Relaxed structures: Y3Au2Zn

The outermost plane of Au on both faces of a (110) film of Y3Au2Zn was replaced by Li, Cu or Ag. The film has 30 atoms in its cell. They relaxed, at the in-plane lattice that an earlier step gave it.

A (110) film of Y3Au2Zn, about 13 Å thick, relaxed in PBEsol:
30
Lattice="10.6037 0 0 0 5.0071 0 0 0 23.0537" pbc="T T F"
Y 0 2.504 6.524
Y 3.519 2.504 6.482
Y 7.084 2.504 6.482
Zn 5.302 0 6.625
Au 1.795 0 6.744
Au 8.808 0 6.744
Au 1.843 2.504 8.93
Au 8.761 2.504 8.93
Zn 5.302 2.504 8.96
Y 0 0 9.077
Y 3.561 0 9.056
Y 7.042 0 9.056
Au 1.832 0 11.527
Zn 5.302 0 11.527
Au 8.772 0 11.527
Y 0 2.504 11.527
Y 3.577 2.504 11.527
Y 7.026 2.504 11.527
Y 0 0 13.977
Y 3.561 0 13.998
Y 7.042 0 13.998
Au 1.843 2.504 14.124
Zn 5.302 2.504 14.094
Au 8.761 2.504 14.124
Au 1.795 0 16.31
Au 8.808 0 16.31
Zn 5.302 0 16.428
Y 0 2.504 16.53
Y 3.519 2.504 16.572
Y 7.084 2.504 16.572

A (110) film of Y3Au2Zn, about 13 Å thick, relaxed in r2SCAN:
30
Lattice="10.6037 0 0 0 5.0071 0 0 0 23.0537" pbc="T T F"
Y 0 2.504 6.395
Y 3.523 2.504 6.363
Y 7.081 2.504 6.363
Zn 5.302 0 6.523
Au 1.797 0 6.641
Au 8.807 0 6.641
Au 1.831 2.504 8.856
Zn 5.302 2.504 8.89
Au 8.773 2.504 8.856
Y 0 0 9.016
Y 3.552 0 9.011
Y 7.052 0 9.011
Au 1.832 0 11.527
Zn 5.302 0 11.527
Au 8.772 0 11.527
Y 0 2.504 11.527
Y 3.57 2.504 11.527
Y 7.033 2.504 11.527
Y 0 0 14.037
Y 3.552 0 14.043
Y 7.052 0 14.043
Au 1.831 2.504 14.197
Zn 5.302 2.504 14.163
Au 8.773 2.504 14.197
Au 1.797 0 16.412
Au 8.807 0 16.412
Zn 5.302 0 16.531
Y 0 2.504 16.659
Y 3.523 2.504 16.691
Y 7.081 2.504 16.691

A (110) film of Y3Au2Zn, about 13 Å thick, with Li for the outermost Au, relaxed in PBEsol:
30
Lattice="10.6037 0 0 0 5.0071 0 0 0 23.0894" pbc="T T F"
Li 1.816 0 6.244
Li 8.787 0 6.244
Zn 5.302 0 6.639
Y 3.68 2.504 6.594
Y 6.924 2.504 6.594
Y 0 2.504 6.739
Au 1.905 2.504 8.872
Au 8.698 2.504 8.872
Y 0 0 9.085
Y 3.545 0 9.072
Y 7.059 0 9.072
Zn 5.302 2.504 9.095
Au 1.794 0 11.545
Zn 5.302 0 11.545
Au 8.81 0 11.545
Y 0 2.504 11.545
Y 3.535 2.504 11.545
Y 7.068 2.504 11.545
Y 0 0 14.005
Y 3.545 0 14.018
Y 7.059 0 14.018
Zn 5.302 2.504 13.994
Au 1.905 2.504 14.217
Au 8.698 2.504 14.217
Y 0 2.504 16.35
Zn 5.302 0 16.451
Y 3.68 2.504 16.495
Y 6.924 2.504 16.495
Li 1.816 0 16.846
Li 8.787 0 16.846

A (110) film of Y3Au2Zn, about 13 Å thick, with Cu for the outermost Au, relaxed in PBEsol:
30
Lattice="10.6037 0 0 0 5.0071 0 0 0 23.0894" pbc="T T F"
Y 3.522 2.504 6.541
Y 7.081 2.504 6.541
Y 0 2.504 6.614
Zn 5.302 0 6.662
Cu 1.75 0 6.877
Cu 8.854 0 6.877
Au 1.854 2.504 8.909
Au 8.749 2.504 8.909
Zn 5.302 2.504 8.988
Y 0 0 9.1
Y 3.546 0 9.069
Y 7.058 0 9.069
Au 1.823 0 11.545
Zn 5.302 0 11.545
Au 8.781 0 11.545
Y 0 2.504 11.545
Y 3.568 2.504 11.545
Y 7.035 2.504 11.545
Y 0 0 13.989
Y 3.546 0 14.02
Y 7.058 0 14.02
Zn 5.302 2.504 14.102
Au 1.854 2.504 14.18
Au 8.749 2.504 14.18
Cu 1.75 0 16.213
Cu 8.854 0 16.213
Zn 5.302 0 16.428
Y 0 2.504 16.475
Y 3.522 2.504 16.549
Y 7.081 2.504 16.549

A (110) film of Y3Au2Zn, about 13 Å thick, with Cu for the outermost Au, relaxed in r2SCAN:
30
Lattice="10.6037 0 0 0 5.0071 0 0 0 23.0894" pbc="T T F"
Y 3.522 2.504 6.42
Y 7.082 2.504 6.42
Y 0 2.504 6.484
Zn 5.302 0 6.57
Cu 1.752 0 6.776
Cu 8.852 0 6.776
Au 1.842 2.504 8.823
Au 8.762 2.504 8.823
Zn 5.302 2.504 8.914
Y 0 0 9.041
Y 3.535 0 9.024
Y 7.069 0 9.024
Au 1.823 0 11.545
Zn 5.302 0 11.545
Au 8.78 0 11.545
Y 0 2.504 11.545
Y 3.564 2.504 11.545
Y 7.04 2.504 11.545
Y 0 0 14.049
Y 3.535 0 14.065
Y 7.069 0 14.065
Zn 5.302 2.504 14.175
Au 1.842 2.504 14.266
Au 8.762 2.504 14.266
Cu 1.752 0 16.313
Cu 8.852 0 16.313
Zn 5.302 0 16.519
Y 0 2.504 16.605
Y 3.522 2.504 16.669
Y 7.082 2.504 16.669

A (110) film of Y3Au2Zn, about 13 Å thick, with Ag for the outermost Au, relaxed in PBEsol:
30
Lattice="10.6037 0 0 0 5.0071 0 0 0 23.0894" pbc="T T F"
Y 3.572 2.504 6.506
Y 7.032 2.504 6.506
Zn 5.302 0 6.647
Y 0 2.504 6.551
Ag 1.769 0 6.705
Ag 8.835 0 6.705
Au 1.844 2.504 8.877
Au 8.759 2.504 8.877
Zn 5.302 2.504 8.998
Y 0 0 9.132
Y 3.563 0 9.082
Y 7.041 0 9.082
Au 1.844 0 11.545
Zn 5.302 0 11.545
Au 8.76 0 11.545
Y 0 2.504 11.545
Y 3.568 2.504 11.545
Y 7.035 2.504 11.545
Y 0 0 13.957
Y 3.563 0 14.008
Y 7.041 0 14.008
Zn 5.302 2.504 14.091
Au 1.844 2.504 14.213
Au 8.759 2.504 14.213
Ag 1.769 0 16.384
Zn 5.302 0 16.443
Ag 8.835 0 16.384
Y 0 2.504 16.538
Y 3.572 2.504 16.583
Y 7.032 2.504 16.583

A (110) film of Y3Au2Zn, about 13 Å thick, with Ag for the outermost Au, relaxed in r2SCAN:
30
Lattice="10.6037 0 0 0 5.0071 0 0 0 23.0894" pbc="T T F"
Y 0 2.504 6.412
Y 3.572 2.504 6.381
Y 7.031 2.504 6.381
Ag 1.773 0 6.598
Zn 5.302 0 6.553
Ag 8.831 0 6.598
Au 1.831 2.504 8.783
Au 8.772 2.504 8.783
Zn 5.302 2.504 8.925
Y 3.551 0 9.039
Y 7.053 0 9.039
Y 0 0 9.076
Au 1.841 0 11.545
Zn 5.302 0 11.545
Au 8.763 0 11.545
Y 0 2.504 11.545
Y 3.565 2.504 11.545
Y 7.039 2.504 11.545
Y 0 0 14.014
Y 3.551 0 14.051
Y 7.053 0 14.051
Zn 5.302 2.504 14.165
Au 1.831 2.504 14.306
Au 8.772 2.504 14.306
Ag 1.773 0 16.492
Zn 5.302 0 16.536
Ag 8.831 0 16.492
Y 0 2.504 16.677
Y 3.572 2.504 16.709
Y 7.031 2.504 16.709
